Relaxed structures: RbAgO2

In RbAgO2, one O atom in 16 was replaced by N or F. All runs used one cell of 32 atoms, in which the atoms and the lattice relaxed.

RbAgO2 (Pmmm), relaxed in HSE06:
{"group": "Pmmm", "cell": {"a": 3.027, "b": 3.869, "c": 6.033}, "sites": [["Ag", "1g", 0, 0.5, 0.5], ["O", "2t", 0.5, 0.5, 0.2832], ["Rb", "1a", 0, 0, 0]]}

RbAgO2 (Pmmm), relaxed in r2SCAN+D4:
{"group": "Pmmm", "cell": {"a": 3.042, "b": 3.734, "c": 5.998}, "sites": [["Ag", "1g", 0, 0.5, 0.5], ["O", "2t", 0.5, 0.5, 0.2799], ["Rb", "1a", 0, 0, 0]]}

N substituting for O in RbAgO2 (Pmmm), 1 in 16, spin-polarized, relaxed in HSE06:
{"group": "Fmm2", "cell": {"a": 12.138, "b": 15.439, "c": 12.12}, "sites": [["Ag", "8d", 0.1246, 0, 0.0009], ["Ag", "8d", 0.1262, 0, 0.5035], ["Ag", "16e", 0.125, 0.2479, 0.4987], ["N", "4a", 0, 0, 0.3979], ["O", "4a", 0, 0, 0.1089], ["O", "4a", 0, 0, 0.6108], ["O", "4a", 0, 0, 0.892], ["O", "8b", 0.25, 0.25, 0.1065], ["O", "8b", 0.25, 0.25, 0.3909], ["O", "8c", 0, 0.2459, 0.3909], ["O", "8c", 0, 0.2473, 0.6065], ["O", "8d", 0.246, 0, 0.1114], ["O", "8d", 0.2497, 0, 0.8934], ["Rb", "16e", 0.1249, 0.1236, 0.7528], ["Rb", "16e", 0.1259, 0.1267, 0.2441]]}

N substituting for O in RbAgO2 (Pmmm), 1 in 16, spin-polarized, relaxed in PBEsol:
{"group": "Fmm2", "cell": {"a": 12.165, "b": 15.098, "c": 11.917}, "sites": [["Ag", "8d", 0.1247, 0, 0.9999], ["Ag", "8d", 0.1256, 0, 0.5027], ["Ag", "16e", 0.125, 0.2481, 0.4991], ["N", "4a", 0, 0, 0.3971], ["O", "4a", 0, 0, 0.1103], ["O", "4a", 0, 0, 0.6134], ["O", "4a", 0, 0, 0.889], ["O", "8b", 0.25, 0.25, 0.1093], ["O", "8b", 0.25, 0.25, 0.389], ["O", "8c", 0, 0.2462, 0.389], ["O", "8c", 0, 0.2476, 0.6093], ["O", "8d", 0.2467, 0, 0.1123], ["O", "8d", 0.2499, 0, 0.89], ["Rb", "16e", 0.1249, 0.1243, 0.7518], ["Rb", "16e", 0.1258, 0.1259, 0.2459]]}

N substituting for O in RbAgO2 (Pmmm), 1 in 16, spin-polarized, relaxed in r2SCAN:
{"group": "Fmm2", "cell": {"a": 12.217, "b": 15.066, "c": 12.071}, "sites": [["Ag", "8d", 0.1247, 0, 0.0004], ["Ag", "8d", 0.1259, 0, 0.503], ["Ag", "16e", 0.125, 0.2479, 0.499], ["N", "4a", 0, 0, 0.3968], ["O", "4a", 0, 0, 0.1099], ["O", "4a", 0, 0, 0.6124], ["O", "4a", 0, 0, 0.8902], ["O", "8b", 0.25, 0.25, 0.1083], ["O", "8b", 0.25, 0.25, 0.3897], ["O", "8c", 0, 0.2457, 0.3897], ["O", "8c", 0, 0.2473, 0.6083], ["O", "8d", 0.2466, 0, 0.1121], ["O", "8d", 0.2499, 0, 0.8914], ["Rb", "16e", 0.1249, 0.1241, 0.752], ["Rb", "16e", 0.1259, 0.1263, 0.2453]]}

N substituting for O in RbAgO2 (Pmmm), 1 in 16, spin-polarized, relaxed in r2SCAN+D4:
{"group": "Fmm2", "cell": {"a": 12.195, "b": 14.877, "c": 12.053}, "sites": [["Ag", "8d", 0.1247, 0, 0.0003], ["Ag", "8d", 0.1258, 0, 0.5029], ["Ag", "16e", 0.125, 0.248, 0.499], ["N", "4a", 0, 0, 0.3966], ["O", "4a", 0, 0, 0.1099], ["O", "4a", 0, 0, 0.6124], ["O", "4a", 0, 0, 0.8901], ["O", "8b", 0.25, 0.25, 0.1084], ["O", "8b", 0.25, 0.25, 0.3896], ["O", "8c", 0, 0.2456, 0.3896], ["O", "8c", 0, 0.2474, 0.6085], ["O", "8d", 0.2467, 0, 0.1121], ["O", "8d", 0.25, 0, 0.8911], ["Rb", "16e", 0.1249, 0.1242, 0.7518], ["Rb", "16e", 0.1259, 0.1262, 0.2457]]}

F substituting for O in RbAgO2 (Pmmm), 1 in 16, spin-polarized, relaxed in HSE06:
{"group": "Fmm2", "cell": {"a": 12.215, "b": 15.447, "c": 12.098}, "sites": [["Ag", "8d", 0.1222, 0, 0.0025], ["Ag", "8d", 0.1312, 0, 0.5025], ["Ag", "16e", 0.125, 0.249, 0.4997], ["F", "4a", 0, 0, 0.3778], ["O", "4a", 0, 0, 0.1122], ["O", "4a", 0, 0, 0.6047], ["O", "4a", 0, 0, 0.8934], ["O", "8b", 0.25, 0.25, 0.1072], ["O", "8b", 0.25, 0.25, 0.3921], ["O", "8c", 0, 0.2475, 0.3922], ["O", "8c", 0, 0.2489, 0.6072], ["O", "8d", 0.2426, 0, 0.892], ["O", "8d", 0.244, 0, 0.113], ["Rb", "16e", 0.1246, 0.123, 0.7512], ["Rb", "16e", 0.1258, 0.1273, 0.2478]]}

F substituting for O in RbAgO2 (Pmmm), 1 in 16, spin-polarized, relaxed in PBEsol:
{"group": "Fmm2", "cell": {"a": 12.233, "b": 15.112, "c": 11.888}, "sites": [["Ag", "8d", 0.1228, 0, 0.0022], ["Ag", "8d", 0.1301, 0, 0.5025], ["Ag", "16e", 0.1251, 0.2488, 0.4997], ["F", "4a", 0, 0, 0.3771], ["O", "4a", 0, 0, 0.1143], ["O", "4a", 0, 0, 0.6076], ["O", "4a", 0, 0, 0.8907], ["O", "8b", 0.25, 0.25, 0.1097], ["O", "8b", 0.25, 0.25, 0.3897], ["O", "8c", 0, 0.2471, 0.3897], ["O", "8c", 0, 0.2487, 0.6096], ["O", "8d", 0.2443, 0, 0.8898], ["O", "8d", 0.2449, 0, 0.115], ["Rb", "16e", 0.1244, 0.1234, 0.7508], ["Rb", "16e", 0.126, 0.1272, 0.248]]}

F substituting for O in RbAgO2 (Pmmm), 1 in 16, spin-polarized, relaxed in r2SCAN:
{"group": "Fmm2", "cell": {"a": 12.286, "b": 15.064, "c": 12.041}, "sites": [["Ag", "8d", 0.1226, 0, 0.0019], ["Ag", "8d", 0.1303, 0, 0.5023], ["Ag", "16e", 0.125, 0.2491, 0.4999], ["F", "4a", 0, 0, 0.3772], ["O", "4a", 0, 0, 0.1132], ["O", "4a", 0, 0, 0.6065], ["O", "4a", 0, 0, 0.8913], ["O", "8b", 0.25, 0.25, 0.1091], ["O", "8b", 0.25, 0.25, 0.3907], ["O", "8c", 0, 0.2473, 0.3907], ["O", "8c", 0, 0.2491, 0.609], ["O", "8d", 0.2438, 0, 0.8903], ["O", "8d", 0.2447, 0, 0.1138], ["Rb", "16e", 0.1245, 0.1236, 0.7505], ["Rb", "16e", 0.1258, 0.1268, 0.2487]]}

F substituting for O in RbAgO2 (Pmmm), 1 in 16, spin-polarized, relaxed in r2SCAN+D4:
{"group": "Fmm2", "cell": {"a": 12.263, "b": 14.881, "c": 12.022}, "sites": [["Ag", "8d", 0.1226, 0, 0.0019], ["Ag", "8d", 0.1302, 0, 0.5023], ["Ag", "16e", 0.1251, 0.2491, 0.4999], ["F", "4a", 0, 0, 0.3773], ["O", "4a", 0, 0, 0.1132], ["O", "4a", 0, 0, 0.6067], ["O", "4a", 0, 0, 0.8912], ["O", "8b", 0.25, 0.25, 0.1091], ["O", "8b", 0.25, 0.25, 0.3906], ["O", "8c", 0, 0.2473, 0.3906], ["O", "8c", 0, 0.2492, 0.6091], ["O", "8d", 0.244, 0, 0.8902], ["O", "8d", 0.2447, 0, 0.1139], ["Rb", "16e", 0.1244, 0.1236, 0.7504], ["Rb", "16e", 0.1259, 0.1269, 0.2487]]}
